Crystal record: Zn3InAl (P63mc)

Zn3InAl was built from Zn3GaAl (P63mc) by replacing Ga by In.

How was it computed?
We optimised the atoms and lattice with plane-wave r2SCAN in our DFT code, keeping the symmetry. For comparison we relaxed it with PBEsol (our DFT code) and the machine-learned potential PET-OMat-S.

Computing times, on virtual CPUs of a shared AMD EPYC server
Method | k-points | One run
r2SCAN (our DFT code) | 13×13×1 | 45 s on 1 CPU
r2SCAN (VASP) | 13×13×1 | not given
PBEsol (our DFT code) | 13×13×1 | 25 s on 1 CPU
r2SCAN+D3(BJ) (GPAW) | 13×13×1 | not given
HSE06 (our DFT code) | 12×12×1 | 55 s on 4 CPUs
HSEsol (our DFT code) | 12×12×1 | 58 s on 4 CPUs
PET-OMat-S | n/a | under 1 s on 1 CPU
One run is the wall time to compute the 10-atom cell from scratch, at fixed geometry with those k-points, plus any analysis of its bands, orbitals and charges, which differs between methods.

The density of states is a broadened average over interpolated bands, and can be 20% or more from the value at the Fermi level itself. A review of the runs doubts the density of states from r2SCAN (our DFT code), PBEsol (our DFT code), r2SCAN+D3(BJ) (GPAW), HSE06 (our DFT code) and HSEsol (our DFT code), as the k-mesh, or the interpolation on it, may be too coarse.

What does the calculation predict?
Property | r2SCAN | PBEsol | PET-OMat-S
Formation energy (eV/atom) | 0.130 | 0.114 | 0.079
Volume per atom (Å³) | 17.21 | 17.06 | 18.18
Bulk modulus (GPa) | n/a | 68 | 55
Density of states at E_F (states/eV per atom) | 0.33 | 0.36 | n/a
Highest phonon at Γ (cm⁻¹) | n/a | 267 | 259

It has no band gap in r2SCAN. It has none in HSE06 or HSEsol either.

What is known of its stability?
At 0 K, PBEsol finds an imaginary vibration in a supercell of 500 atoms, which may only come from too few k-points. In r2SCAN it is unstable against its elements.

Where are the atoms?
The crystal is hexagonal (P63mc). Its primitive cell in extended XYZ format, in Å:
10
Lattice="2.9711 0 0 -1.4855 2.573 0 0 0 22.5063" pbc="T T T"
Al 0 1.715 9.094
Al 1.486 0.858 20.347
Zn 0 0 22.475
Zn 0 0 11.222
Zn 0 1.715 1.988
Zn 1.486 0.858 13.242
Zn 0 1.715 18.241
Zn 1.486 0.858 6.988
In 0 0 4.489
In 0 0 15.743